Relaxed structures: YScSe2

One point defect at a time was put into YScSe2: Se-on-Sc antisite; Sc-on-Se antisite (next to 4 Sc and 2 Y); Y interstitial. The perfect cell has 32 atoms. Its lattice was held, and the atoms relaxed.

A neutral Se-on-Sc antisite in YScSe2 (P4/mmm), 32-atom cell, relaxed in r2SCAN:
{"group": "I4mm", "cell": {"a": 11.265, "c": 11.261}, "sites": [["Sc", "2a", 0, 0, 0.3049], ["Sc", "4b", 0, 0.5, 0.2495], ["Sc", "8c", 0.2458, 0.2458, 0.2488], ["Se", "2a", 0, 0, 0.0873], ["Se", "2a", 0, 0, 0.5392], ["Se", "2a", 0, 0, 0.8376], ["Se", "4b", 0, 0.5, 0.4936], ["Se", "8c", 0.2481, 0.2481, 0.9966], ["Se", "8d", 0, 0.2544, 0.2401], ["Se", "8d", 0, 0.2683, 0.7368], ["Y", "8d", 0, 0.2233, 0.9789], ["Y", "8d", 0, 0.2464, 0.4903]]}

A neutral Se-on-Sc antisite in YScSe2 (P4/mmm), 32-atom cell, relaxed in PBEsol:
{"group": "I4mm", "cell": {"a": 11.126, "c": 11.128}, "sites": [["Sc", "2a", 0, 0, 0.3064], ["Sc", "4b", 0, 0.5, 0.2498], ["Sc", "8c", 0.2472, 0.2472, 0.248], ["Se", "2a", 0, 0, 0.0868], ["Se", "2a", 0, 0, 0.5431], ["Se", "2a", 0, 0, 0.8373], ["Se", "4b", 0, 0.5, 0.4946], ["Se", "8c", 0.2484, 0.2484, 0.9963], ["Se", "8d", 0, 0.2527, 0.2394], ["Se", "8d", 0, 0.2654, 0.7366], ["Y", "8d", 0, 0.2254, 0.9793], ["Y", "8d", 0, 0.2474, 0.4903]]}

A neutral Sc-on-Se antisite (next to 4 Sc and 2 Y) in YScSe2 (P4/mmm), 32-atom cell, relaxed in r2SCAN:
32
Lattice="-7.9653 0 -5.6306 7.9653 0 -5.6306 0 -7.9653 -5.6306" pbc="T T T"
Sc -1.725 -6.308 -14.123
Sc 1.698 -6.308 -14.123
Y -0.014 -3.956 -11.267
Se -1.982 -5.97 -11.244
Se 1.955 -5.97 -11.244
Se -1.856 -1.807 -10.989
Se 1.828 -1.807 -10.989
Sc -0.014 -0.907 -9.022
Se -3.848 -7.815 -8.465
Se 3.821 -7.815 -8.465
Sc -1.802 -5.853 -8.402
Sc 1.774 -5.853 -8.402
Se -4.132 -4.156 -8.445
Se 4.104 -4.156 -8.445
Se -0.014 -3.664 -8.429
Sc -5.928 -1.972 -8.217
Sc 5.901 -1.972 -8.217
Sc -2.51 -2.005 -8.132
Sc 2.482 -2.005 -8.132
Y -0.014 -7.622 -5.999
Y -0.014 -0.063 -6.026
Y -4.003 -0.008 -5.656
Y 3.975 -0.008 -5.656
Se -2.127 -5.847 -5.637
Se 2.099 -5.847 -5.637
Y -0.014 -3.978 -5.649
Y -4.137 -3.83 -5.631
Y 4.109 -3.83 -5.631
Se -2.016 -1.999 -5.427
Se 1.989 -1.999 -5.427
Se -0.014 -0.035 -3.09
Se -0.014 -3.957 -2.809

A neutral Sc-on-Se antisite (next to 4 Sc and 2 Y) in YScSe2 (P4/mmm), 32-atom cell, relaxed in PBEsol:
32
Lattice="-7.8671 0 -5.5638 7.8671 0 -5.5638 0 -7.8671 -5.5638" pbc="T T T"
Sc -1.784 -6.133 -13.933
Sc 1.757 -6.133 -13.933
Y -3.969 -7.858 -11.124
Y 3.942 -7.858 -11.124
Se -1.956 -5.913 -11.113
Se 1.929 -5.913 -11.113
Y -0.014 -3.922 -11.14
Y -3.814 -3.816 -11.094
Y 3.787 -3.816 -11.094
Se -1.837 -1.8 -10.852
Se 1.81 -1.8 -10.852
Sc -0.014 -0.866 -8.936
Se -0.014 -7.863 -8.653
Se -3.812 -7.752 -8.338
Se 3.785 -7.752 -8.338
Sc -1.834 -5.764 -8.319
Sc 1.807 -5.764 -8.319
Se -4.119 -4.105 -8.315
Se 4.092 -4.105 -8.315
Se -0.014 -3.603 -8.339
Sc -5.902 -1.951 -8.137
Sc -2.451 -2.042 -8.068
Sc 2.424 -2.042 -8.068
Sc 5.875 -1.951 -8.137
Y -0.014 -7.579 -5.961
Y -0.014 -0.054 -5.957
Se -2.068 -5.779 -5.571
Se 2.041 -5.779 -5.571
Y -0.014 -3.902 -5.585
Se -2.004 -1.958 -5.378
Se 1.976 -1.958 -5.378
Se -0.014 -3.92 -2.788
